Relaxed structures: Mg2Zr2Zn

The outermost plane of Mg on both faces of a (001) film of Mg2Zr2Zn was replaced by Cd, In or Hg. The film has 5 atoms in its cell. They relaxed, at the in-plane lattice that an earlier step gave it.

A (001) film of Mg2Zr2Zn, about 10 Å thick (on the ordered crystal's own axes), relaxed in PBEsol (our DFT code):
5
Lattice="3.1283 0 0 0 3.1283 0 0 0 21.0672" pbc="T T F"
Mg 1.564 1.564 6.58
Zr 0 0 8.72
Zn 1.564 1.564 10.534
Zr 0 0 12.347
Mg 1.564 1.564 14.487

A (001) film of Mg2Zr2Zn, about 10 Å thick (on the ordered crystal's own axes), relaxed in vdW-DF2 (VASP):
5
Lattice="3.1283 0 0 0 3.1283 0 0 0 21.0672" pbc="T T F"
Mg 1.564 1.564 6.337
Zr 0 0 8.546
Zn 1.564 1.564 10.534
Zr 0 0 12.521
Mg 1.564 1.564 14.73

A (001) film of Mg2Zr2Zn, about 10 Å thick (on the ordered crystal's own axes), relaxed in r2SCAN (our DFT code):
5
Lattice="3.1283 0 0 0 3.1283 0 0 0 21.0672" pbc="T T F"
Mg 1.564 1.564 6.511
Zr 0 0 8.68
Zn 1.564 1.564 10.534
Zr 0 0 12.387
Mg 1.564 1.564 14.557

A (001) film of Mg2Zr2Zn, about 10 Å thick (on the ordered crystal's own axes), with Cd for the outermost Mg, relaxed in PBEsol (our DFT code):
5
Lattice="3.1283 0 0 0 3.1283 0 0 0 20.9053" pbc="T T F"
Cd 1.564 1.564 6.571
Zr 0 0 8.637
Zn 1.564 1.564 10.453
Zr 0 0 12.268
Cd 1.564 1.564 14.334

A (001) film of Mg2Zr2Zn, about 10 Å thick (on the ordered crystal's own axes), with Cd for the outermost Mg, relaxed in vdW-DF2 (VASP):
5
Lattice="3.1283 0 0 0 3.1283 0 0 0 20.9053" pbc="T T F"
Cd 1.564 1.564 6.201
Zr 0 0 8.481
Zn 1.564 1.564 10.453
Zr 0 0 12.424
Cd 1.564 1.564 14.704

A (001) film of Mg2Zr2Zn, about 10 Å thick (on the ordered crystal's own axes), with Cd for the outermost Mg, relaxed in r2SCAN (our DFT code):
5
Lattice="3.1283 0 0 0 3.1283 0 0 0 20.9053" pbc="T T F"
Cd 1.564 1.564 6.487
Zr 0 0 8.599
Zn 1.564 1.564 10.453
Zr 0 0 12.306
Cd 1.564 1.564 14.419

A (001) film of Mg2Zr2Zn, about 10 Å thick (on the ordered crystal's own axes), with In for the outermost Mg, relaxed in PBEsol (our DFT code):
5
Lattice="3.1283 0 0 0 3.1283 0 0 0 20.9053" pbc="T T F"
In 1.564 1.564 6.49
Zr 0 0 8.629
Zn 1.564 1.564 10.453
Zr 0 0 12.276
In 1.564 1.564 14.415

A (001) film of Mg2Zr2Zn, about 10 Å thick (on the ordered crystal's own axes), with In for the outermost Mg, relaxed in vdW-DF2 (VASP):
5
Lattice="3.1283 0 0 0 3.1283 0 0 0 20.9053" pbc="T T F"
In 1.564 1.564 5.979
Zr 0 0 8.465
Zn 1.564 1.564 10.453
Zr 0 0 12.44
In 1.564 1.564 14.927

A (001) film of Mg2Zr2Zn, about 10 Å thick (on the ordered crystal's own axes), with In for the outermost Mg, relaxed in r2SCAN (our DFT code):
5
Lattice="3.1283 0 0 0 3.1283 0 0 0 20.9053" pbc="T T F"
In 1.564 1.564 6.381
Zr 0 0 8.571
Zn 1.564 1.564 10.453
Zr 0 0 12.335
In 1.564 1.564 14.524

A (001) film of Mg2Zr2Zn, about 10 Å thick (on the ordered crystal's own axes), with Hg for the outermost Mg, relaxed in PBEsol (our DFT code):
5
Lattice="3.1283 0 0 0 3.1283 0 0 0 20.9053" pbc="T T F"
Hg 1.564 1.564 6.614
Zr 0 0 8.628
Zn 1.564 1.564 10.453
Zr 0 0 12.277
Hg 1.564 1.564 14.292

A (001) film of Mg2Zr2Zn, about 10 Å thick (on the ordered crystal's own axes), with Hg for the outermost Mg, relaxed in vdW-DF2 (VASP):
5
Lattice="3.1283 0 0 0 3.1283 0 0 0 20.9053" pbc="T T F"
Hg 1.564 1.564 6.211
Zr 0 0 8.491
Zn 1.564 1.564 10.453
Zr 0 0 12.415
Hg 1.564 1.564 14.694

A (001) film of Mg2Zr2Zn, about 10 Å thick (on the ordered crystal's own axes), with Hg for the outermost Mg, relaxed in r2SCAN (our DFT code):
5
Lattice="3.1283 0 0 0 3.1283 0 0 0 20.9053" pbc="T T F"
Hg 1.564 1.564 6.527
Zr 0 0 8.597
Zn 1.564 1.564 10.453
Zr 0 0 12.309
Hg 1.564 1.564 14.378
